Relaxed structures: SnBiTe3

Superlattices of SnBiTe3 and SnBiSe3 were built with (010) interfaces. Each has n planes of Te and then n of Se, and n was varied. Indices refer to the conventional cell of the ordered crystal (P21/m). On the hexagonal axes of the simpler crystal in which Sn and Bi aren't told apart, (010) is of the type {11-20}. Each stands free: its atoms and lattice relaxed, so the two kinds of layer share one in-plane lattice. The two pure crystals are given unstrained, in the same structure.

Sn2Bi2Te3Se3 (Pm), 1 + 1 superlattice, relaxed in rev-vdW-DF2 (VASP):
{"group": "Pm", "cell": {"a": 7.308, "b": 4.22, "c": 10.135, "beta": 103.64}, "sites": [["Bi", "1a", 0.1483, 0, 0.1884], ["Bi", "1b", 0.855, 0.5, 0.7965], ["Se", "1b", 0.0308, 0.5, 0.347], ["Se", "1b", 0.2476, 0.5, 0.9953], ["Se", "1b", 0.4632, 0.5, 0.6515], ["Sn", "1a", 0.353, 0, 0.8016], ["Sn", "1b", 0.6519, 0.5, 0.2139], ["Te", "1a", 0.5412, 0, 0.3901], ["Te", "1a", 0.7368, 0, 0.0031], ["Te", "1a", 0.9721, 0, 0.6126]]}

Sn2Bi2Te3Se3 (P-1), 2 + 2 superlattice, relaxed in rev-vdW-DF2 (VASP):
{"group": "P-1", "cell": {"a": 7.346, "b": 8.543, "c": 9.997, "alpha": 89.03, "beta": 76.74, "gamma": 89.92}, "sites": [["Bi", "2i", 0.1428, 0.8669, 0.7949], ["Bi", "2i", 0.1486, 0.3891, 0.807], ["Se", "2i", 0.0194, 0.6232, 0.6406], ["Se", "2i", 0.2529, 0.6219, 0.0108], ["Se", "2i", 0.4694, 0.6154, 0.3559], ["Sn", "2i", 0.3478, 0.3866, 0.1998], ["Sn", "2i", 0.3616, 0.8612, 0.2071], ["Te", "2i", 0.0317, 0.136, 0.6257], ["Te", "2i", 0.2551, 0.1197, 0.9994], ["Te", "2i", 0.4545, 0.1242, 0.3861]]}

SnBiSe3 (P21/m), relaxed in r2SCAN+rVV10 (VASP):
{"group": "P2_1/m", "cell": {"a": 7.129, "b": 4.062, "c": 9.831, "beta": 104.56}, "sites": [["Bi", "2e", 0.1464, 0.75, 0.1987], ["Se", "2e", 0.0179, 0.25, 0.3554], ["Se", "2e", 0.2545, 0.25, 0.9972], ["Se", "2e", 0.4543, 0.25, 0.6434], ["Sn", "2e", 0.3576, 0.75, 0.8037]]}

SnBiSe3 (P21/m), relaxed in rev-vdW-DF2 (VASP):
{"group": "P2_1/m", "cell": {"a": 7.15, "b": 4.115, "c": 9.611, "beta": 103.52}, "sites": [["Bi", "2e", 0.1458, 0.75, 0.2008], ["Se", "2e", 0.0221, 0.25, 0.3659], ["Se", "2e", 0.2556, 0.25, 0.9951], ["Se", "2e", 0.4619, 0.25, 0.6297], ["Sn", "2e", 0.3563, 0.75, 0.7948]]}
